Relaxed structures: Ni3In2Bi2

Biaxial strain was applied to Ni3In2Bi2 in the (100) plane. Positive strain is tensile. Indices refer to the conventional cell of the ordered crystal (C2/m). The atoms and the rest of the lattice relaxed, so that the only stress is the imposed one.

Ni3In2Bi2 (C2/m), relaxed in optB88-vdW (CP2K):
{"group": "C2/m", "cell": {"a": 13.109, "b": 4.157, "c": 5.746, "beta": 111.07}, "sites": [["Bi", "4i", 0.1541, 0, 0.7899], ["In", "4i", 0.0919, 0.5, 0.2736], ["Ni", "2a", 0, 0, 0], ["Ni", "4i", 0.2278, 0, 0.3235]]}

Ni3In2Bi2 (C2/m), +1.5% biaxial strain in the (100) plane, relaxed in r2SCAN (VASP):
{"group": "C2/m", "cell": {"a": 12.66, "b": 4.195, "c": 5.552, "beta": 109.66}, "sites": [["Bi", "4i", 0.157, 0, 0.7875], ["In", "4i", 0.0903, 0.5, 0.2711], ["Ni", "2a", 0, 0, 0], ["Ni", "4i", 0.2273, 0, 0.3225]]}

Ni3In2Bi2 (C2/m), +1.5% biaxial strain in the (100) plane, relaxed in PBEsol (VASP):
{"group": "C2/m", "cell": {"a": 12.457, "b": 4.19, "c": 5.46, "beta": 109.13}, "sites": [["Bi", "4i", 0.1587, 0, 0.7874], ["In", "4i", 0.0845, 0.5, 0.2801], ["Ni", "2a", 0, 0, 0], ["Ni", "4i", 0.2237, 0, 0.3274]]}

Ni3In2Bi2 (C2/m), +1.5% biaxial strain in the (100) plane, relaxed in optB88-vdW (CP2K):
{"group": "C2/m", "cell": {"a": 13.001, "b": 4.214, "c": 5.856, "beta": 112.89}, "sites": [["Bi", "4i", 0.1514, 0, 0.7877], ["In", "4i", 0.0941, 0.5, 0.2716], ["Ni", "2a", 0, 0, 0], ["Ni", "4i", 0.2279, 0, 0.3117]]}

Ni3In2Bi2 (C2/m), +3% biaxial strain in the (100) plane, relaxed in r2SCAN (VASP):
{"group": "C2/m", "cell": {"a": 12.555, "b": 4.257, "c": 5.635, "beta": 110.92}, "sites": [["Bi", "4i", 0.156, 0, 0.7873], ["In", "4i", 0.091, 0.5, 0.2688], ["Ni", "2a", 0, 0, 0], ["Ni", "4i", 0.2274, 0, 0.3176]]}

Ni3In2Bi2 (C2/m), +3% biaxial strain in the (100) plane, relaxed in PBEsol (VASP):
{"group": "C2/m", "cell": {"a": 12.342, "b": 4.252, "c": 5.541, "beta": 110.3}, "sites": [["Bi", "4i", 0.158, 0, 0.7859], ["In", "4i", 0.0849, 0.5, 0.2772], ["Ni", "2a", 0, 0, 0], ["Ni", "4i", 0.2235, 0, 0.3244]]}

Ni3In2Bi2 (C2/m), +3% biaxial strain in the (100) plane, relaxed in optB88-vdW (CP2K) (doubtful: the result may have an error that comes from the set-up or the analysis):
{"group": "C2/m", "cell": {"a": 12.907, "b": 4.277, "c": 5.947, "beta": 114.54}, "sites": [["Bi", "4i", 0.1482, 0, 0.7838], ["In", "4i", 0.0969, 0.5, 0.2698], ["Ni", "2a", 0, 0, 0], ["Ni", "4i", 0.2282, 0, 0.2983]]}

Ni3In2Bi2 (C2/m), +4.5% biaxial strain in the (100) plane, relaxed in r2SCAN (VASP):
{"group": "C2/m", "cell": {"a": 12.471, "b": 4.319, "c": 5.718, "beta": 112.36}, "sites": [["Bi", "4i", 0.1541, 0, 0.7872], ["In", "4i", 0.0927, 0.5, 0.267], ["Ni", "2a", 0, 0, 0], ["Ni", "4i", 0.2278, 0, 0.3093]]}

Ni3In2Bi2 (C2/m), +4.5% biaxial strain in the (100) plane, relaxed in PBEsol (VASP):
{"group": "C2/m", "cell": {"a": 12.239, "b": 4.314, "c": 5.622, "beta": 111.46}, "sites": [["Bi", "4i", 0.1571, 0, 0.785], ["In", "4i", 0.0855, 0.5, 0.2745], ["Ni", "2a", 0, 0, 0], ["Ni", "4i", 0.2236, 0, 0.3204]]}

Ni3In2Bi2 (C2/m), +4.5% biaxial strain in the (100) plane, relaxed in optB88-vdW (CP2K) (doubtful: the result may have an error that comes from the set-up or the analysis):
{"group": "C2/m", "cell": {"a": 12.8, "b": 4.339, "c": 6.037, "beta": 115.78}, "sites": [["Bi", "4i", 0.1463, 0, 0.7821], ["In", "4i", 0.0986, 0.5, 0.2691], ["Ni", "2a", 0, 0, 0], ["Ni", "4i", 0.2281, 0, 0.2907]]}

Ni3In2Bi2 (C2/m), +4.5% biaxial strain in the (100) plane, other dimensions held, relaxed in r2SCAN (VASP):
{"group": "C2/m", "cell": {"a": 12.84, "b": 4.319, "c": 5.715, "beta": 109.28}, "sites": [["Bi", "4i", 0.1583, 0, 0.7936], ["In", "4i", 0.0944, 0.5, 0.2628], ["Ni", "2a", 0, 0, 0], ["Ni", "4i", 0.2292, 0, 0.3218]]}

Ni3In2Bi2 (C2/m), +4.5% biaxial strain in the (100) plane, other dimensions held, relaxed in PBEsol (VASP):
{"group": "C2/m", "cell": {"a": 12.628, "b": 4.314, "c": 5.621, "beta": 108.68}, "sites": [["Bi", "4i", 0.1595, 0, 0.7906], ["In", "4i", 0.0895, 0.5, 0.2692], ["Ni", "2a", 0, 0, 0], ["Ni", "4i", 0.2254, 0, 0.3281]]}

Ni3In2Bi2 (C2/m), +4.5% biaxial strain in the (100) plane, other dimensions held, relaxed in optB88-vdW (CP2K):
{"group": "C2/m", "cell": {"a": 13.179, "b": 4.339, "c": 6.026, "beta": 112.08}, "sites": [["Bi", "4i", 0.1544, 0, 0.7973], ["In", "4i", 0.0968, 0.5, 0.2677], ["Ni", "2a", 0, 0, 0], ["Ni", "4i", 0.2276, 0, 0.3132]]}
